Relaxed structures: Pb3ZrTi2O9

In Pb3ZrTi2O9, every Zr atom was replaced by Sn or Hf. Each began in the structure of Pb3ZrTi2O9, and the atoms and the lattice relaxed within its symmetry.

Pb3ZrTi2O9 (Cmmm), unstable to distortion according to a learned potential, relaxed in LDA (VASP):
{"group": "Cmmm", "cell": {"a": 5.605, "b": 16.807, "c": 3.989}, "sites": [["O", "2a", 0, 0, 0], ["O", "4f", 0.25, 0.25, 0.5], ["O", "4i", 0, 0.3268, 0], ["O", "8q", 0.2363, 0.4134, 0.5], ["Pb", "2b", 0, 0.5, 0], ["Pb", "4i", 0, 0.1775, 0], ["Ti", "4j", 0, 0.3332, 0.5], ["Zr", "2d", 0, 0, 0.5]]}

Pb3SnTi2O9 (Cmmm), unstable to distortion according to a learned potential, relaxed in LDA (VASP):
{"group": "Cmmm", "cell": {"a": 5.574, "b": 16.713, "c": 3.951}, "sites": [["O", "2a", 0, 0, 0], ["O", "4f", 0.25, 0.25, 0.5], ["O", "4i", 0, 0.3276, 0], ["O", "8q", 0.2398, 0.4142, 0.5], ["Pb", "2b", 0, 0.5, 0], ["Pb", "4i", 0, 0.1752, 0], ["Sn", "2d", 0, 0, 0.5], ["Ti", "4j", 0, 0.3336, 0.5]]}
